Relaxed structures: CoCO3

The amount of B in CoCO3 was varied, by putting it in place of one C atom in cells of 40 and 20 atoms. In each cell the atoms and the lattice relaxed.

CoCO3 (R-3c), spin-polarized, not the ground state, relaxed in r2SCAN (VASP):
{"group": "R-3c", "cell": {"a": 4.658, "c": 14.765}, "sites": [["C", "6a", 0, 0, 0.25], ["Co", "6b", 0, 0, 0], ["O", "18e", 0, 0.2771, 0.75]]}

B substituting for C in CoCO3 (R-3c), 12.5% B, spin-polarized, not the ground state, relaxed in r2SCAN (VASP):
{"group": "R32", "cell": {"a": 9.294, "c": 14.724}, "sites": [["B", "3b", 0, 0, 0.5], ["C", "3a", 0, 0, 0], ["C", "9d", 0, 0.5014, 0], ["C", "9e", 0, 0.5025, 0.5], ["Co", "6c", 0, 0, 0.2506], ["Co", "18f", 0.0035, 0.498, 0.2473], ["O", "9d", 0, 0.3626, 0], ["O", "9d", 0, 0.8608, 0], ["O", "9e", 0, 0.1481, 0.5], ["O", "9e", 0, 0.641, 0.5], ["O", "18f", 0.0263, 0.8318, 0.3323], ["O", "18f", 0.0304, 0.1944, 0.8337]]}

B substituting for C in CoCO3 (R-3c), 12.5% B, spin-polarized, not the ground state, relaxed in PBEsol (Quantum ESPRESSO):
{"group": "R32", "cell": {"a": 9.208, "c": 14.603}, "sites": [["B", "3b", 0, 0, 0.5], ["C", "3a", 0, 0, 0], ["C", "9d", 0, 0.5011, 0], ["C", "9e", 0, 0.502, 0.5], ["Co", "6c", 0, 0, 0.2499], ["Co", "18f", 0.0042, 0.4986, 0.2477], ["O", "9d", 0, 0.3607, 0], ["O", "9d", 0, 0.8594, 0], ["O", "9e", 0, 0.1501, 0.5], ["O", "9e", 0, 0.6421, 0.5], ["O", "18f", 0.0252, 0.8323, 0.3325], ["O", "18f", 0.0282, 0.1929, 0.8335]]}

B substituting for C in CoCO3 (R-3c), 25% B, spin-polarized, not the ground state, relaxed in r2SCAN (VASP):
{"group": "R32", "cell": {"a": 4.64, "c": 29.377}, "sites": [["B", "3a", 0, 0, 0], ["C", "3b", 0, 0, 0.5], ["C", "6c", 0, 0, 0.2502], ["Co", "6c", 0, 0, 0.1242], ["Co", "6c", 0, 0, 0.3708], ["O", "9d", 0, 0.2958, 0], ["O", "9e", 0, 0.2782, 0.5], ["O", "18f", 0.0037, 0.7234, 0.2501]]}

B substituting for C in CoCO3 (R-3c), 25% B, spin-polarized, not the ground state, relaxed in PBEsol (Quantum ESPRESSO):
{"group": "R32", "cell": {"a": 4.61, "c": 29.149}, "sites": [["B", "3a", 0, 0, 0], ["C", "3b", 0, 0, 0.5], ["C", "6c", 0, 0, 0.2499], ["Co", "6c", 0, 0, 0.1242], ["Co", "6c", 0, 0, 0.3709], ["O", "9d", 0, 0.2986, 0], ["O", "9e", 0, 0.2806, 0.5], ["O", "18f", 0.0022, 0.7205, 0.2497]]}
